Relaxed structures: RhIn2

Films of RhIn2 with (111) faces were cut to different thicknesses. Each has the bulk's composition, and bare surfaces. The in-plane lattice was held at the bulk's, and all atoms relaxed.

The (111) surface of RhIn2 (Fm-3m), 3.6 Å film, relaxed in r2SCAN (our DFT code):
3
Lattice="4.4694 0 0 -2.2347 3.8706 0 0 0 14.8124" pbc="T T F"
In 0 0 6.527
Rh 2.235 1.29 7.406
In 0 2.58 8.285

The (111) surface of RhIn2 (Fm-3m), 3.6 Å film, relaxed in PBEsol (our DFT code):
3
Lattice="4.4455 0 0 -2.2227 3.8499 0 0 0 14.8124" pbc="T T F"
In 0 0 6.527
Rh 2.223 1.283 7.406
In 0 2.567 8.285

The (111) surface of RhIn2 (Fm-3m), 3.6 Å film, relaxed in r2SCAN+SOC (our DFT code):
3
Lattice="4.4699 0 0 -2.2349 3.871 0 0 0 14.8124" pbc="T T F"
In 0 0 6.53
Rh 2.235 1.29 7.406
In 0 2.581 8.282

The (111) surface of RhIn2 (Fm-3m), 3.6 Å film, relaxed in rMS-RPBEl (VASP):
3
Lattice="4.4768 0 0 -2.2384 3.877 0 0 0 14.8124" pbc="T T F"
In 0 0 6.516
Rh 2.238 1.292 7.406
In 0 2.585 8.297

The (111) surface of RhIn2 (Fm-3m), 7.2 Å film, relaxed in r2SCAN (our DFT code):
6
Lattice="4.4694 0 0 -2.2347 3.8706 0 0 0 18.4371" pbc="T T F"
In 0 0 6.568
Rh 2.235 1.29 7.391
In 0 2.58 8.351
In 2.235 1.29 10.086
Rh 0 2.58 11.046
In 0 0 11.869

The (111) surface of RhIn2 (Fm-3m), 7.2 Å film, relaxed in PBEsol (our DFT code):
6
Lattice="4.4455 0 0 -2.2227 3.8499 0 0 0 18.4371" pbc="T T F"
In 0 0 6.581
Rh 2.223 1.283 7.403
In 0 2.567 8.35
In 2.223 1.283 10.087
Rh 0 2.567 11.034
In 0 0 11.856

The (111) surface of RhIn2 (Fm-3m), 7.2 Å film, relaxed in r2SCAN+SOC (our DFT code):
6
Lattice="4.4699 0 0 -2.2349 3.871 0 0 0 18.4371" pbc="T T F"
In 0 0 6.572
Rh 2.235 1.29 7.395
In 0 2.581 8.348
In 2.235 1.29 10.089
Rh 0 2.581 11.042
In 0 0 11.865

The (111) surface of RhIn2 (Fm-3m), 7.2 Å film, relaxed in rMS-RPBEl (VASP):
6
Lattice="4.4768 0 0 -2.2384 3.877 0 0 0 18.4371" pbc="T T F"
In 0 0 6.562
Rh 2.238 1.292 7.379
In 0 2.585 8.354
In 2.238 1.292 10.083
Rh 0 2.585 11.058
In 0 0 11.875

The (111) surface of RhIn2 (Fm-3m), 10.9 Å film, relaxed in rMS-RPBEl (VASP):
9
Lattice="4.4768 0 0 -2.2384 3.877 0 0 0 22.0618" pbc="T T F"
In 0 0 6.552
Rh 2.238 1.292 7.39
In 0 2.585 8.31
In 2.238 1.292 10.12
Rh 0 2.585 11.031
In 0 0 11.942
In 0 2.585 13.752
Rh 0 0 14.672
In 2.238 1.292 15.509

The (111) surface of RhIn2 (Fm-3m), 14.5 Å film, relaxed in r2SCAN (our DFT code):
12
Lattice="4.4694 0 0 -2.2347 3.8706 0 0 0 25.6866" pbc="T T F"
In 0 0 6.605
Rh 2.235 1.29 7.419
In 0 2.58 8.288
In 2.235 1.29 10.124
Rh 0 2.58 11.008
In 0 0 11.946
In 0 2.58 13.741
Rh 0 0 14.679
In 2.235 1.29 15.563
In 0 0 17.398
Rh 2.235 1.29 18.267
In 0 2.58 19.082

The (111) surface of RhIn2 (Fm-3m), 14.5 Å film, relaxed in PBEsol (our DFT code):
12
Lattice="4.4455 0 0 -2.2227 3.8499 0 0 0 25.6866" pbc="T T F"
In 0 0 6.629
Rh 2.223 1.283 7.444
In 0 2.567 8.313
In 2.223 1.283 10.138
Rh 0 2.567 11.018
In 0 0 11.95
In 0 2.567 13.737
Rh 0 0 14.669
In 2.223 1.283 15.549
In 0 0 17.373
Rh 2.223 1.283 18.243
In 0 2.567 19.057

The (111) surface of RhIn2 (Fm-3m), 14.5 Å film, relaxed in r2SCAN+SOC (our DFT code):
12
Lattice="4.4699 0 0 -2.2349 3.871 0 0 0 25.6866" pbc="T T F"
In 0 0 6.603
Rh 2.235 1.29 7.417
In 0 2.581 8.287
In 2.235 1.29 10.122
Rh 0 2.581 11.007
In 0 0 11.945
In 0 2.581 13.742
Rh 0 0 14.679
In 2.235 1.29 15.565
In 0 0 17.4
Rh 2.235 1.29 18.27
In 0 2.581 19.083

The (111) surface of RhIn2 (Fm-3m), 14.5 Å film, relaxed in rMS-RPBEl (VASP):
12
Lattice="4.4768 0 0 -2.2384 3.877 0 0 0 25.6866" pbc="T T F"
In 0 0 6.601
Rh 2.238 1.292 7.404
In 0 2.585 8.289
In 2.238 1.292 10.117
Rh 0 2.585 11.008
In 0 0 11.941
In 0 2.585 13.746
Rh 0 0 14.678
In 2.238 1.292 15.57
In 0 0 17.398
Rh 2.238 1.292 18.282
In 0 2.585 19.085
